Computed properties of Ca2Cd4Zn3Ga (P-4m2)

Ca2Cd4Zn3Ga was derived from Ca2Au4Zn3Ga (P-4m2) by replacing Au by Cd.

Method
VASP relaxed the cell in r2SCAN, with PBE PAW potentials (Ca_sv, Zn, Ga_d, Cd), a 520 eV cutoff, Gaussian smearing of 0.1 eV. A copy was also relaxed with PBEsol (VASP) and the machine-learned potential MACE-MPA-0.

Computing times, on virtual CPUs of a shared Intel Xeon server
Method | k-points | One run
r2SCAN (VASP) | 7×7×3 | not given
r2SCAN (GPAW) | 7×7×3 | 19 min on 8 CPUs
PBEsol (VASP) | 7×7×3 | not given
SCAN (VASP) | 7×7×3 | not given
TASK (VASP) | 7×7×3 | not given
MACE-MPA-0 | n/a | under 1 s on 1 CPU
One run is the wall time to compute the 10-atom cell from scratch, at fixed geometry with those k-points, plus any analysis of its bands, orbitals and charges, which differs between methods.

A machine-learned potential finds that this structure, once disturbed, distorts and gains at least 8 meV per atom. The density of states is a broadened average over interpolated bands, and can be 20% or more from the value at the Fermi level itself.

Structure
The crystal is tetragonal (P-4m2). Its primitive cell in extended XYZ format, in Å:
10
Lattice="3.0374 0 3.0374 3.0374 0 -3.0374 0 11.9845 0" pbc="T T T"
Ca 1.519 2.991 -1.519
Ca 1.519 8.994 1.519
Zn 3.037 5.992 0
Zn 1.519 10.256 -1.519
Zn 1.519 1.729 1.519
Ga 0 5.992 0
Cd 0 0 0
Cd 3.037 0 0
Cd 1.519 7.663 -1.519
Cd 1.519 4.322 1.519

Properties
Formation energy (eV/atom): r2SCAN gives −0.215, PBEsol gives −0.198, MACE-MPA-0 gives −0.202
Volume per atom (Å³): r2SCAN gives 22.11, PBEsol gives 21.49, MACE-MPA-0 gives 22.90
Bulk modulus (GPa): MACE-MPA-0 gives 41
Density of states at E_F (states/eV per atom): r2SCAN gives 0.40, PBEsol gives 0.42

It has no band gap in r2SCAN. With 9×9×4 k-points in place of 7×7×3, r2SCAN gives a density of states at E_F of 0.45 states/eV per atom.

Stability
At 0 K, MACE-MPA-0 finds no imaginary vibration in a supercell of 40 atoms.